Computed properties of Lu3BiO4Br4 (I4mm)

This crystal was derived from LuOBr (P4/nmm) by replacing 25% of the Lu by Bi in an ordered pattern.

r2SCAN+D3(BJ): meta-GGA DFT (our DFT code), gave the structure
HSE06+D3(BJ): hybrid DFT (our DFT code), relaxed for itself

Computing times, on virtual CPUs of a shared AMD EPYC server
Method | k-points | One run
r2SCAN+D3(BJ) (our DFT code) | 5×5×5 | 2.1 min on 1 CPU
TASK (GPAW) | 5×5×5 | not given
HSE06+D3(BJ) (our DFT code) | 3×3×3 | 97 s on 2 CPUs
One run is the wall time to compute the 12-atom cell from scratch, at fixed geometry with those k-points, plus any analysis of its bands, orbitals and charges, which differs between methods. Semilocal runs correct the energies, forces and stresses of HSE06+D3(BJ) (our DFT code) for a coarse k-mesh, and a single run's time leaves them out.

Spin-orbit coupling is left out of the properties listed below, though the crystal holds Bi. The formation energy's elemental references include the Br2 molecule. HSE06+D3(BJ) (our DFT code): In tests on layered crystals, this functional made a layer's own lattice about 1% too small, and put the layers about 3% too close. The HSE06+D3(BJ) k-mesh is coarse, which can put its gap about 0.05 eV off.

Property | Method and value
Band gap (eV) | r2SCAN+D3(BJ) gives 3.67, HSE06+D3(BJ) gives 4.20
Formation energy (eV/atom) | r2SCAN+D3(BJ) gives −2.780, HSE06+D3(BJ) gives −2.703
Volume per atom (Å³) | r2SCAN+D3(BJ) gives 19.86, HSE06+D3(BJ) gives 19.07
Bulk modulus (GPa) | HSE06+D3(BJ) gives 46

In r2SCAN+D3(BJ) the gap is indirect; the valence edge is mainly Br p, O p and Bi s; the conduction edge is mainly Bi p and Lu d.

At 0 K, r2SCAN+D3(BJ) finds no imaginary vibration at the zone centre, though the machine-learned potential SevenNet-l3i5+D3(BJ) finds a vibration that is very soft or unstable. Its r2SCAN+D3(BJ) energy of mixing from LuOBr and BiOBr in the P4/nmm structure is +14 meV/atom.

data_Lu3BiO4Br4
_symmetry_space_group_name_H-M 'I4mm'
_symmetry_Int_Tables_number 107
_cell_length_a 5.36
_cell_length_b 5.36
_cell_length_c 16.591
_cell_angle_alpha 90
_cell_angle_beta 90
_cell_angle_gamma 90
loop_
_atom_site_label
_atom_site_fract_x
_atom_site_fract_y
_atom_site_fract_z
O1 0.2479 0.2479 0.248
Br1 0 0 0.0852
Br2 0 0 0.5853
Br3 0 0.5 0.4179
Bi1 0 0 0.8223
Lu1 0 0 0.3161
Lu2 0 0.5 0.1817